Relaxed structures: LaY2ZrO

In LaY2ZrO, every Zr atom was replaced by Ti or Hf. Each began in the structure of LaY2ZrO, and the atoms and the lattice relaxed within its symmetry.

LaY2ZrO (P4/mmm), relaxed in PBEsol (our DFT code):
{"group": "P4/mmm", "cell": {"a": 4.685, "c": 5.178}, "sites": [["La", "1a", 0, 0, 0], ["O", "1b", 0, 0, 0.5], ["Y", "2e", 0, 0.5, 0.5], ["Zr", "1c", 0.5, 0.5, 0]]}

LaY2ZrO (P4/mmm), relaxed in LDA (Quantum ESPRESSO):
{"group": "P4/mmm", "cell": {"a": 4.638, "c": 5.123}, "sites": [["La", "1a", 0, 0, 0], ["O", "1b", 0, 0, 0.5], ["Y", "2e", 0, 0.5, 0.5], ["Zr", "1c", 0.5, 0.5, 0]]}

LaY2ZrO (P4/mmm), relaxed in SCAN+rVV10 (VASP):
{"group": "P4/mmm", "cell": {"a": 4.717, "c": 5.255}, "sites": [["La", "1a", 0, 0, 0], ["O", "1b", 0, 0, 0.5], ["Y", "2e", 0, 0.5, 0.5], ["Zr", "1c", 0.5, 0.5, 0]]}

LaY2ZrO (P4/mmm), relaxed in SCAN (VASP):
{"group": "P4/mmm", "cell": {"a": 4.725, "c": 5.27}, "sites": [["La", "1a", 0, 0, 0], ["O", "1b", 0, 0, 0.5], ["Y", "2e", 0, 0.5, 0.5], ["Zr", "1c", 0.5, 0.5, 0]]}

LaY2TiO (P4/mmm), relaxed in PBEsol (our DFT code):
{"group": "P4/mmm", "cell": {"a": 4.647, "c": 5.095}, "sites": [["La", "1a", 0, 0, 0], ["O", "1b", 0, 0, 0.5], ["Ti", "1c", 0.5, 0.5, 0], ["Y", "2e", 0, 0.5, 0.5]]}

LaY2TiO (P4/mmm), relaxed in LDA (Quantum ESPRESSO):
{"group": "P4/mmm", "cell": {"a": 4.597, "c": 5.045}, "sites": [["La", "1a", 0, 0, 0], ["O", "1b", 0, 0, 0.5], ["Ti", "1c", 0.5, 0.5, 0], ["Y", "2e", 0, 0.5, 0.5]]}

LaY2TiO (P4/mmm), relaxed in SCAN+rVV10 (VASP):
{"group": "P4/mmm", "cell": {"a": 4.685, "c": 5.145}, "sites": [["La", "1a", 0, 0, 0], ["O", "1b", 0, 0, 0.5], ["Ti", "1c", 0.5, 0.5, 0], ["Y", "2e", 0, 0.5, 0.5]]}

LaY2TiO (P4/mmm), relaxed in SCAN (VASP):
{"group": "P4/mmm", "cell": {"a": 4.694, "c": 5.155}, "sites": [["La", "1a", 0, 0, 0], ["O", "1b", 0, 0, 0.5], ["Ti", "1c", 0.5, 0.5, 0], ["Y", "2e", 0, 0.5, 0.5]]}

LaY2HfO (P4/mmm), relaxed in PBEsol (our DFT code):
{"group": "P4/mmm", "cell": {"a": 4.684, "c": 5.143}, "sites": [["Hf", "1c", 0.5, 0.5, 0], ["La", "1a", 0, 0, 0], ["O", "1b", 0, 0, 0.5], ["Y", "2e", 0, 0.5, 0.5]]}

LaY2HfO (P4/mmm), relaxed in LDA (Quantum ESPRESSO):
{"group": "P4/mmm", "cell": {"a": 4.634, "c": 5.089}, "sites": [["Hf", "1c", 0.5, 0.5, 0], ["La", "1a", 0, 0, 0], ["O", "1b", 0, 0, 0.5], ["Y", "2e", 0, 0.5, 0.5]]}

LaY2HfO (P4/mmm), relaxed in SCAN+rVV10 (VASP):
{"group": "P4/mmm", "cell": {"a": 4.708, "c": 5.192}, "sites": [["Hf", "1c", 0.5, 0.5, 0], ["La", "1a", 0, 0, 0], ["O", "1b", 0, 0, 0.5], ["Y", "2e", 0, 0.5, 0.5]]}

LaY2HfO (P4/mmm), relaxed in SCAN (VASP):
{"group": "P4/mmm", "cell": {"a": 4.718, "c": 5.204}, "sites": [["Hf", "1c", 0.5, 0.5, 0], ["La", "1a", 0, 0, 0], ["O", "1b", 0, 0, 0.5], ["Y", "2e", 0, 0.5, 0.5]]}

LaY2TiO (P4/mmm), held on the lattice of LaY2ZrO, spin-polarized, relaxed in r2SCAN (our DFT code):
{"group": "P4/mmm", "cell": {"a": 4.733, "c": 5.312}, "sites": [["La", "1a", 0, 0, 0], ["O", "1b", 0, 0, 0.5], ["Ti", "1c", 0.5, 0.5, 0], ["Y", "2e", 0, 0.5, 0.5]]}

LaY2TiO (P4/mmm), held on the lattice of LaY2ZrO, spin-polarized, relaxed in PBEsol (our DFT code):
{"group": "P4/mmm", "cell": {"a": 4.685, "c": 5.178}, "sites": [["La", "1a", 0, 0, 0], ["O", "1b", 0, 0, 0.5], ["Ti", "1c", 0.5, 0.5, 0], ["Y", "2e", 0, 0.5, 0.5]]}

LaY2TiO (P4/mmm), held on the lattice of LaY2ZrO, spin-polarized, relaxed in LDA (Quantum ESPRESSO):
{"group": "P4/mmm", "cell": {"a": 4.638, "c": 5.123}, "sites": [["La", "1a", 0, 0, 0], ["O", "1b", 0, 0, 0.5], ["Ti", "1c", 0.5, 0.5, 0], ["Y", "2e", 0, 0.5, 0.5]]}
